Relaxed structures: GeSe2

In GeSe2, one Ge atom in 10 was replaced by Na or Sc. All runs used one cell of 30 atoms, in which the atoms and the lattice relaxed.

GeSe2 (I-42d), relaxed in PBEsol (GPAW):
{"group": "I-42d", "cell": {"a": 5.771, "c": 9.628}, "sites": [["Ge", "4a", 0, 0, 0], ["Se", "8d", 0.2474, 0.25, 0.625]]}

Sc substituting for Ge in GeSe2 (I-42d), 1 in 10, spin-polarized, relaxed in r2SCAN (VASP):
{"group": "I-4", "cell": {"a": 13.185, "c": 9.754}, "sites": [["Ge", "2b", 0, 0, 0.5], ["Ge", "8g", 0.1004, 0.8004, 0.7531], ["Ge", "8g", 0.1074, 0.2984, 0.9949], ["Sc", "2c", 0, 0.5, 0.25], ["Se", "8g", 0.0434, 0.6547, 0.8751], ["Se", "8g", 0.0455, 0.1465, 0.6279], ["Se", "8g", 0.056, 0.1509, 0.1177], ["Se", "8g", 0.0589, 0.6584, 0.3824], ["Se", "8g", 0.2488, 0.7503, 0.1392]]}

Sc substituting for Ge in GeSe2 (I-42d), 1 in 10, spin-polarized, relaxed in PBEsol (GPAW):
{"group": "I-4", "cell": {"a": 12.64, "c": 9.878}, "sites": [["Ge", "2b", 0, 0, 0.5], ["Ge", "8g", 0.0992, 0.7996, 0.7529], ["Ge", "8g", 0.1071, 0.2997, 0.9981], ["Sc", "2c", 0, 0.5, 0.25], ["Se", "8g", 0.0482, 0.6461, 0.8783], ["Se", "8g", 0.0484, 0.1465, 0.1185], ["Se", "8g", 0.0554, 0.6677, 0.3764], ["Se", "8g", 0.0557, 0.1492, 0.6303], ["Se", "8g", 0.242, 0.7479, 0.1381]]}
